Relaxed structures: W2S3Se

The amount of As in W2S3Se was varied, by putting it in place of one S atom (site 2 of 3) in cells of 48 and 12 atoms. In each cell the atoms and the lattice relaxed.

As substituting for S (site 2 of 3) in W2S3Se (P-3m1), 4.17% As, relaxed in PBE+D3(BJ):
{"group": "P3m1", "cell": {"a": 6.386, "c": 24.47}, "sites": [["As", "1a", 0, 0, 0.5525], ["S", "1a", 0, 0, 0.1956], ["S", "1a", 0, 0, 0.6857], ["S", "1c", "2/3", "1/3", 0.3147], ["S", "1c", "2/3", "1/3", 0.4421], ["S", "1c", "2/3", "1/3", 0.8037], ["S", "3d", 0.0006, 0.5003, 0.5599], ["S", "3d", 0.1662, 0.3323, 0.4421], ["S", "3d", 0.1667, 0.3334, 0.8036], ["S", "3d", 0.1668, 0.3337, 0.3145], ["S", "3d", 0.5, 0, 0.1956], ["S", "3d", 0.5014, 0.0028, 0.6866], ["Se", "1a", 0, 0, 0.0617], ["Se", "1c", "2/3", "1/3", 0.9374], ["Se", "3d", 0, 0.5, 0.0617], ["Se", "3d", 0.1666, 0.3333, 0.9374], ["W", "1a", 0, 0, 0.3782], ["W", "1a", 0, 0, 0.8668], ["W", "1c", "2/3", "1/3", 0.1323], ["W", "1c", "2/3", "1/3", 0.6229], ["W", "3d", 0.0002, 0.5001, 0.3784], ["W", "3d", 0.1667, 0.3333, 0.1323], ["W", "3d", 0.1675, 0.3349, 0.6232], ["W", "3d", 0.5, 0, 0.8668]]}

As substituting for S (site 2 of 3) in W2S3Se (P-3m1), 16.7% As, relaxed in PBE+D3(BJ):
12
Lattice="-1.5892 2.7526 0 -1.5892 -2.7526 0 0 0 24.8005" pbc="T T T"
Se -1.589 -0.918 1.528
W -1.589 0.918 3.261
S -1.589 -0.918 4.815
S -1.589 0.918 7.724
W -1.589 -0.918 9.289
S -1.589 0.918 10.856
As -1.589 -0.918 13.728
W -1.589 0.918 15.614
S -1.589 -0.918 17.146
S -1.589 0.918 20.001
W -1.589 -0.918 21.553
Se -1.589 0.918 23.287
